Relaxed structures: Si2CSn

Hydrostatic pressure was applied to Si2CSn. The atoms and the lattice relaxed at each pressure.

Si2CSn (Pmm2), unstable to distortion according to a learned potential, relaxed in r2SCAN (VASP) (doubtful):
{"group": "Pmm2", "cell": {"a": 3.982, "b": 4.599, "c": 7.617}, "sites": [["C", "1a", 0, 0, 0.6194], ["C", "1c", 0.5, 0, 0.8277], ["Si", "1a", 0, 0, 0.872], ["Si", "1b", 0, 0.5, 0.6184], ["Si", "1c", 0.5, 0, 0.5728], ["Si", "1d", 0.5, 0.5, 0.4352], ["Sn", "1b", 0, 0.5, 0.1671], ["Sn", "1d", 0.5, 0.5, 0.8874]]}

Si2CSn (Pmm2), unstable to distortion according to a learned potential, relaxed in PBEsol (VASP):
{"group": "Pmm2", "cell": {"a": 4.022, "b": 4.543, "c": 7.424}, "sites": [["C", "1a", 0, 0, 0.6218], ["C", "1c", 0.5, 0, 0.8331], ["Si", "1a", 0, 0, 0.8848], ["Si", "1b", 0, 0.5, 0.6163], ["Si", "1c", 0.5, 0, 0.5718], ["Si", "1d", 0.5, 0.5, 0.4282], ["Sn", "1b", 0, 0.5, 0.1635], ["Sn", "1d", 0.5, 0.5, 0.8804]]}

Si2CSn (Pmm2), at 1.5 GPa, relaxed in r2SCAN (VASP) (doubtful):
{"group": "Pmm2", "cell": {"a": 4.038, "b": 4.541, "c": 7.343}, "sites": [["C", "1a", 0, 0, 0.6225], ["C", "1c", 0.5, 0, 0.8334], ["Si", "1a", 0, 0, 0.8878], ["Si", "1b", 0, 0.5, 0.6149], ["Si", "1c", 0.5, 0, 0.5702], ["Si", "1d", 0.5, 0.5, 0.4295], ["Sn", "1b", 0, 0.5, 0.1622], ["Sn", "1d", 0.5, 0.5, 0.8795]]}

Si2CSn (Pmm2), at 1.5 GPa, relaxed in PBEsol (VASP):
{"group": "Pmm2", "cell": {"a": 4.048, "b": 4.496, "c": 7.256}, "sites": [["C", "1a", 0, 0, 0.6216], ["C", "1c", 0.5, 0, 0.8367], ["Si", "1a", 0, 0, 0.8919], ["Si", "1b", 0, 0.5, 0.6143], ["Si", "1c", 0.5, 0, 0.5694], ["Si", "1d", 0.5, 0.5, 0.425], ["Sn", "1b", 0, 0.5, 0.1634], ["Sn", "1d", 0.5, 0.5, 0.8778]]}

Si2CSn (Pmm2), at 3 GPa, relaxed in r2SCAN (VASP) (doubtful):
{"group": "Pmm2", "cell": {"a": 4.052, "b": 4.499, "c": 7.214}, "sites": [["C", "1a", 0, 0, 0.622], ["C", "1c", 0.5, 0, 0.8361], ["Si", "1a", 0, 0, 0.8932], ["Si", "1b", 0, 0.5, 0.6135], ["Si", "1c", 0.5, 0, 0.5682], ["Si", "1d", 0.5, 0.5, 0.4266], ["Sn", "1b", 0, 0.5, 0.1627], ["Sn", "1d", 0.5, 0.5, 0.8777]]}

Si2CSn (Pmm2), at 3 GPa, relaxed in PBEsol (VASP):
{"group": "Pmm2", "cell": {"a": 4.062, "b": 4.457, "c": 7.135}, "sites": [["C", "1a", 0, 0, 0.6209], ["C", "1c", 0.5, 0, 0.8395], ["Si", "1a", 0, 0, 0.8962], ["Si", "1b", 0, 0.5, 0.6128], ["Si", "1c", 0.5, 0, 0.5676], ["Si", "1d", 0.5, 0.5, 0.4222], ["Sn", "1b", 0, 0.5, 0.1642], ["Sn", "1d", 0.5, 0.5, 0.8767]]}

Si2CSn (Pmm2), at 4.5 GPa, relaxed in r2SCAN (VASP) (doubtful):
{"group": "Pmm2", "cell": {"a": 4.086, "b": 4.456, "c": 7.059}, "sites": [["C", "1a", 0, 0, 0.6214], ["C", "1c", 0.5, 0, 0.8403], ["Si", "1a", 0, 0, 0.8988], ["Si", "1b", 0, 0.5, 0.6108], ["Si", "1c", 0.5, 0, 0.5665], ["Si", "1d", 0.5, 0.5, 0.423], ["Sn", "1b", 0, 0.5, 0.1633], ["Sn", "1d", 0.5, 0.5, 0.8759]]}

Si2CSn (Pmm2), at 4.5 GPa, relaxed in PBEsol (VASP):
{"group": "Pmm2", "cell": {"a": 4.094, "b": 4.426, "c": 6.977}, "sites": [["C", "1a", 0, 0, 0.6198], ["C", "1c", 0.5, 0, 0.8439], ["Si", "1a", 0, 0, 0.9012], ["Si", "1b", 0, 0.5, 0.6108], ["Si", "1c", 0.5, 0, 0.5658], ["Si", "1d", 0.5, 0.5, 0.419], ["Sn", "1b", 0, 0.5, 0.1649], ["Sn", "1d", 0.5, 0.5, 0.8747]]}
